Relaxed structures: RuCu

The outermost plane of Ru on both faces of a (11-20) film of RuCu was replaced by Mn, Co or Ir. The film has 12 atoms in its cell. They relaxed, at the in-plane lattice that an earlier step gave it.

A (11-20) film of RuCu, about 8 Å thick, relaxed in PBEsol (VASP):
12
Lattice="4.2925 0 0 0 4.5102 0 0 0 19.5139" pbc="T T F"
Cu 0 2.163 6.646
Ru 2.146 0.818 6.685
Ru 2.146 3.054 7.712
Cu 0 4.431 7.789
Ru 2.146 0.794 9.131
Cu 0 2.271 9.146
Cu 0 0.016 10.368
Ru 2.146 3.049 10.382
Cu 0 2.175 11.725
Ru 2.146 0.799 11.802
Ru 2.146 3.073 12.829
Cu 0 4.418 12.868

A (11-20) film of RuCu, about 8 Å thick, with Mn for the outermost Ru, spin-polarized, relaxed in PBEsol (VASP):
12
Lattice="4.2925 0 0 0 4.5102 0 0 0 19.2164" pbc="T T F"
Mn 2.146 0.762 6.393
Cu 0 2.303 6.546
Cu 0 4.505 7.648
Ru 2.146 3.015 7.657
Ru 2.146 0.735 8.976
Cu 0 2.21 9.003
Ru 2.146 2.99 10.24
Cu 0 4.465 10.214
Ru 2.146 0.76 11.559
Cu 0 2.25 11.569
Cu 0 0.048 12.671
Mn 2.146 3.017 12.823

A (11-20) film of RuCu, about 8 Å thick, with Co for the outermost Ru, spin-polarized, relaxed in PBEsol (VASP):
12
Lattice="4.2925 0 0 0 4.5102 0 0 0 19.2164" pbc="T T F"
Co 2.146 0.827 6.574
Cu 0 2.153 6.625
Cu 0 4.432 7.578
Ru 2.146 3.056 7.678
Ru 2.146 0.792 8.903
Cu 0 2.271 9.074
Cu 0 0.016 10.142
Ru 2.146 3.047 10.314
Ru 2.146 0.801 11.538
Cu 0 2.177 11.638
Co 2.146 3.082 12.642
Cu 0 4.408 12.592

A (11-20) film of RuCu, about 8 Å thick, with Ir for the outermost Ru, relaxed in PBEsol (VASP):
12
Lattice="4.2925 0 0 0 4.5102 0 0 0 19.2164" pbc="T T F"
Ir 2.146 0.817 6.453
Cu 0 2.164 6.501
Ru 2.146 3.046 7.65
Cu 0 4.425 7.593
Ru 2.146 0.798 8.94
Cu 0 2.281 9.033
Cu 0 0.026 10.184
Ru 2.146 3.053 10.277
Ru 2.146 0.791 11.567
Cu 0 2.17 11.623
Cu 0 4.419 12.716
Ir 2.146 3.072 12.763
